Relaxed structures: WTe2

Biaxial strain was applied to WTe2 in the (0001) plane. Positive strain is tensile. The atoms and the rest of the lattice relaxed, so that the only stress is the imposed one.

WTe2 (P63/mmc), -1.5% biaxial strain in the (0001) plane, relaxed in rev-vdW-DF2 (Quantum ESPRESSO):
{"group": "P6_3/mmc", "cell": {"a": 3.496, "c": 14.225}, "sites": [["Te", "4f", "1/3", "2/3", 0.6203], ["W", "2c", "1/3", "2/3", 0.25]]}

WTe2 (P63/mmc), -3% biaxial strain in the (0001) plane, relaxed in rev-vdW-DF2 (Quantum ESPRESSO):
{"group": "P6_3/mmc", "cell": {"a": 3.443, "c": 14.334}, "sites": [["Te", "4f", "1/3", "2/3", 0.6196], ["W", "2c", "1/3", "2/3", 0.25]]}

WTe2 (P63/mmc), -4.5% biaxial strain in the (0001) plane, relaxed in rev-vdW-DF2 (Quantum ESPRESSO):
{"group": "P6_3/mmc", "cell": {"a": 3.39, "c": 14.452}, "sites": [["Te", "4f", "1/3", "2/3", 0.6191], ["W", "2c", "1/3", "2/3", 0.25]]}

WTe2 (P63/mmc), -4.5% biaxial strain in the (0001) plane, other dimensions held, relaxed in rev-vdW-DF2 (Quantum ESPRESSO):
{"group": "P6_3/mmc", "cell": {"a": 3.39, "c": 14.112}, "sites": [["Te", "4f", "1/3", "2/3", 0.6163], ["W", "2c", "1/3", "2/3", 0.25]]}
